Relaxed structures: GaAs

The amount of C in GaAs was varied, by putting it in place of one As atom in cells of 32 and 16 atoms. In each cell the atoms and the lattice relaxed.

C substituting for As in GaAs (Pa-3), 6.25% C, relaxed in r2SCAN (VASP):
{"group": "R3", "cell": {"a": 9.693, "c": 23.974}, "sites": [["As", "3a", 0, 0, 0.3226], ["As", "3a", 0, 0, 0.6781], ["As", "3a", 0, 0, 0.8207], ["As", "9b", 0.009, 0.7499, 0.4425], ["As", "9b", 0.0243, 0.7561, 0.9367], ["As", "9b", 0.0931, 0.4013, 0.226], ["As", "9b", 0.0973, 0.4043, 0.7276], ["C", "3a", 0, 0, 0.1733], ["Ga", "3a", 0, 0, 0.0895], ["Ga", "3a", 0, 0, 0.4234], ["Ga", "3a", 0, 0, 0.5774], ["Ga", "3a", 0, 0, 0.9213], ["Ga", "9b", 0.0361, 0.7638, 0.6918], ["Ga", "9b", 0.0394, 0.8155, 0.1911], ["Ga", "9b", 0.1027, 0.3923, 0.9754], ["Ga", "9b", 0.1108, 0.3942, 0.4735]]}

C substituting for As in GaAs (Pa-3), 6.25% C, relaxed in PBEsol (GPAW):
{"group": "R3", "cell": {"a": 9.686, "c": 23.973}, "sites": [["As", "3a", 0, 0, 0.3219], ["As", "3a", 0, 0, 0.6799], ["As", "3a", 0, 0, 0.819], ["As", "9b", 0.0026, 0.7465, 0.4425], ["As", "9b", 0.0192, 0.7528, 0.9356], ["As", "9b", 0.0915, 0.4033, 0.2264], ["As", "9b", 0.0968, 0.4056, 0.7278], ["C", "3a", 0, 0, 0.1742], ["Ga", "3a", 0, 0, 0.0897], ["Ga", "3a", 0, 0, 0.4237], ["Ga", "3a", 0, 0, 0.5781], ["Ga", "3a", 0, 0, 0.9206], ["Ga", "9b", 0.0342, 0.7621, 0.6918], ["Ga", "9b", 0.0393, 0.8153, 0.192], ["Ga", "9b", 0.1035, 0.3913, 0.9753], ["Ga", "9b", 0.1112, 0.3925, 0.473]]}

C substituting for As in GaAs (Pa-3), 6.25% C, relaxed in BEEF-vdW (VASP):
{"group": "R3", "cell": {"a": 9.886, "c": 24.486}, "sites": [["As", "3a", 0, 0, 0.3226], ["As", "3a", 0, 0, 0.6783], ["As", "3a", 0, 0, 0.8209], ["As", "9b", 0.0075, 0.7491, 0.4425], ["As", "9b", 0.0238, 0.7552, 0.9365], ["As", "9b", 0.0927, 0.401, 0.226], ["As", "9b", 0.0977, 0.4039, 0.7277], ["C", "3a", 0, 0, 0.1727], ["Ga", "3a", 0, 0, 0.0896], ["Ga", "3a", 0, 0, 0.4232], ["Ga", "3a", 0, 0, 0.5777], ["Ga", "3a", 0, 0, 0.9213], ["Ga", "9b", 0.0352, 0.763, 0.6918], ["Ga", "9b", 0.0402, 0.8178, 0.1911], ["Ga", "9b", 0.1031, 0.3916, 0.9756], ["Ga", "9b", 0.1116, 0.3938, 0.4733]]}

C substituting for As in GaAs (Pa-3), 12.5% C, relaxed in r2SCAN (VASP):
{"group": "R3", "cell": {"a": 9.561, "c": 11.894}, "sites": [["As", "3a", 0, 0, 0.6448], ["As", "9b", 0.0276, 0.7628, 0.121], ["As", "9b", 0.078, 0.4005, 0.544], ["C", "3a", 0, 0, 0.3461], ["Ga", "3a", 0, 0, 0.1771], ["Ga", "3a", 0, 0, 0.8476], ["Ga", "9b", 0.0507, 0.7754, 0.616], ["Ga", "9b", 0.142, 0.442, 0.0473]]}

C substituting for As in GaAs (Pa-3), 12.5% C, relaxed in PBEsol (GPAW):
{"group": "R3", "cell": {"a": 9.554, "c": 11.883}, "sites": [["As", "3a", 0, 0, 0.6433], ["As", "9b", 0.0254, 0.7622, 0.1214], ["As", "9b", 0.0736, 0.403, 0.5427], ["C", "3a", 0, 0, 0.3484], ["Ga", "3a", 0, 0, 0.1773], ["Ga", "3a", 0, 0, 0.8485], ["Ga", "9b", 0.0533, 0.7763, 0.6151], ["Ga", "9b", 0.1401, 0.4421, 0.0484]]}

C substituting for As in GaAs (Pa-3), 12.5% C, relaxed in BEEF-vdW (VASP):
{"group": "R3", "cell": {"a": 9.743, "c": 12.144}, "sites": [["As", "3a", 0, 0, 0.6453], ["As", "9b", 0.0283, 0.7629, 0.1214], ["As", "9b", 0.0767, 0.4001, 0.5435], ["C", "3a", 0, 0, 0.3447], ["Ga", "3a", 0, 0, 0.1769], ["Ga", "3a", 0, 0, 0.8479], ["Ga", "9b", 0.0519, 0.7759, 0.6164], ["Ga", "9b", 0.1437, 0.4436, 0.047]]}
